Crystal record: Ni6CuAu (P2/c)

This crystal was modelled from Ni3Cu (C2/m) by making a 2 + 2 superlattice of Cu and Au (010) planes ({110} on the underlying cubic axes).

VASP relaxed the cell in PBEsol, with PBE PAW potentials (Ni, Cu, Au), a 500 eV cutoff, Gaussian smearing of 0.1 eV. That geometry also served for r2SCAN (VASP). A copy was also relaxed with the machine-learned potential MACE-MPA-0.

Computing times, on virtual CPUs of a shared Intel Xeon server
Method | k-points | One run
PBEsol (VASP) | 7×6×4 | 4.8 min on 16 CPUs
r2SCAN (VASP) | 7×6×4 | 18 min on 16 CPUs
MACE-MPA-0 | n/a | 1.1 s on 1 CPU
One run is the wall time to compute the 16-atom cell from scratch, at fixed geometry with those k-points, plus any analysis of its bands, orbitals and charges, which differs between methods.

The density of states is a broadened average over interpolated bands, and can be 20% or more from the value at the Fermi level itself. The spins were started parallel, and another order may lie lower.

Property | PBEsol | MACE-MPA-0 | r2SCAN
Formation energy (eV/atom) | 0.064 | 0.073 | n/a
Spin moment per atom (μB) | 0.39 | n/a | 0.49
Volume per atom (Å³) | 11.37 | 11.93 | n/a
Bulk modulus (GPa) | n/a | 175 | n/a
Density of states within 0.4 eV of E_F (states/eV per atom) | 1.41 | n/a | 1.04

It has no band gap in PBEsol, and the states at the Fermi level are mainly Ni d.

At 0 K, MACE-MPA-0 finds no imaginary vibration in a supercell of 64 atoms. In PBEsol it is unstable against its elements.

The crystal is monoclinic (P2/c). Its primitive cell in extended XYZ format, in Å:
16
Lattice="-4.3753 0.0139 0 0 0 -5.0712 1.4773 -8.2052 0" pbc="T T T"
Ni 0 0 -0.049
Ni 0.739 -4.103 -1.318
Ni 0 0 -2.486
Ni 0.739 -4.103 -3.754
Ni 0.085 -6.131 -0.032
Ni -0.704 -1.999 -1.292
Ni 0.035 -6.102 -2.511
Ni -0.654 -2.029 -3.772
Ni -2.983 -2.06 -0.032
Ni -2.194 -6.192 -1.292
Ni -2.933 -2.089 -2.511
Ni -2.244 -6.162 -3.772
Au -1.449 -4.096 0
Au -2.188 0.007 -3.803
Cu -2.188 0.007 -1.269
Cu -1.449 -4.096 -2.535